Computed properties of Ga7AlP2Sb6 (R3m)

The starting structure is that of GaSb (F-43m), with 1/4 of the Sb replaced by P and 1/8 of the Ga replaced by Al in one ordered arrangement.

Structure relaxed by r2SCAN in our DFT code. Relaxed separately: PBEsol (our DFT code) and the machine-learned potential PET-MAD-S 1.6.

Computing times, on virtual CPUs of a shared AMD EPYC server
Method | k-points | One run
r2SCAN (our DFT code) | 7×7×7 | 3.3 min on 2 CPUs
r2SCAN (VASP) | 7×7×7 | not given
PBEsol (our DFT code) | 7×7×7 | 83 s on 4 CPUs
r2SCAN+D3(BJ)-ATM+SOC (our DFT code) | 7×7×7 | 2.4 min on 8 CPUs
HSE06 (our DFT code) | 3×3×3 | 54 s on 4 CPUs
PET-MAD-S 1.6 | n/a | under 1 s on 1 CPU
One run is the wall time to compute the 16-atom cell from scratch, at fixed geometry with those k-points, plus any analysis of its bands, orbitals and charges, which differs between methods. Semilocal runs correct the energies, forces and stresses of HSE06 (our DFT code) for a coarse k-mesh, and a single run's time leaves them out.

The formation energy's elemental references include orthorhombic P. The hardness isn't simulated, but is estimated as 0.151 times the shear modulus, by Teter's empirical rule. In tests on known covalent crystals, that was typically within 20% of the measured hardness, and at times 50% off. It leaves out the hardening of real samples by alloying, dopants and other defects.

Property | Method and value
Formation energy (eV/atom) | r2SCAN gives −0.253, PBEsol gives −0.141, PET-MAD-S 1.6 gives −0.258
Bulk modulus (GPa) | PBEsol gives 57, PET-MAD-S 1.6 gives 55
Vickers hardness estimate (GPa) | PBEsol gives 4.9, PET-MAD-S 1.6 gives 5.0
Shear modulus (GPa) | PBEsol gives 32, PET-MAD-S 1.6 gives 33

At 0 K, PBEsol finds no imaginary vibration at the zone centre.

data_Ga7AlP2Sb6
_symmetry_space_group_name_H-M 'R3m'
_symmetry_Int_Tables_number 160
_cell_length_a 4.23
_cell_length_b 4.23
_cell_length_c 82.711
_cell_angle_alpha 90
_cell_angle_beta 90
_cell_angle_gamma 120
loop_
_atom_site_label
_atom_site_fract_x
_atom_site_fract_y
_atom_site_fract_z
Al1 0 0 0.4949
P1 0 0 0.0961
P2 0 0 0.4663
Ga1 0 0 0.0017
Ga2 0 0 0.3783
Ga3 0 0 0.755
Ga4 0 0 0.1248
Ga5 0 0 0.8717
Ga6 0 0 0.2484
Ga7 0 0 0.625
Sb1 0 0 0.3462
Sb2 0 0 0.7228
Sb3 0 0 0.8399
Sb4 0 0 0.2164
Sb5 0 0 0.593
Sb6 0 0 0.9697